Zr3SiC (Cmcm)

The starting structure is a calculated one from the Alexandria database (agm002258976).

VASP relaxed the cell in r2SCAN, with PBE PAW potentials (C, Si, Zr_sv), a 520 eV cutoff, Gaussian smearing of 0.1 eV. That geometry also served for r2SCAN-L (VASP). A copy was also relaxed with PBEsol (VASP) and the machine-learned potential PET-OMat-S.

Computing times, on virtual CPUs of a shared Intel Xeon server
Method | k-points | One run
r2SCAN (VASP) | 9×9×4 | not given
r2SCAN (GPAW) | 9×9×4 | 6.6 min on 8 CPUs
PBEsol (VASP) | 9×9×4 | not given
r2SCAN-L (VASP) | 9×9×4 | not given
PET-OMat-S | n/a | under 1 s on 1 CPU
One run is the wall time to compute the 10-atom cell from scratch, at fixed geometry with those k-points, plus any analysis of its bands, orbitals and charges, which differs between methods.

The formation energy's elemental references include diamond-cubic C. r2SCAN-L is an orbital-free form of r2SCAN, which takes the density's Laplacian in place of the kinetic energy density. The density of states is a broadened average over interpolated bands, and can be 20% or more from the value at the Fermi level itself.

The crystal is orthorhombic, Cmcm (No. 63), with a = 3.494 Å, b = 11.206 Å, c = 8.821 Å. Its sites are C 4a (0, 0, 0); Si 4c (0, 0.2509, 1/4); Zr 4c (0, 0.0583, 3/4), 8f (0, 0.6311, 0.051).

At 0 K, PET-OMat-S finds no imaginary vibration in a supercell of 80 atoms.

Property | Method and value
Formation energy (eV/atom) | r2SCAN gives −0.916, PBEsol gives −0.875, PET-OMat-S gives −0.837
Volume per atom (Å³) | r2SCAN gives 17.27, PBEsol gives 16.81, PET-OMat-S gives 17.20
Bulk modulus (GPa) | PET-OMat-S gives 148
Density of states within 0.4 eV of E_F (states/eV per atom) | r2SCAN gives 0.57, PBEsol gives 0.65, r2SCAN-L gives 0.62

It has no band gap in r2SCAN, and the states at the Fermi level are mainly Zr d.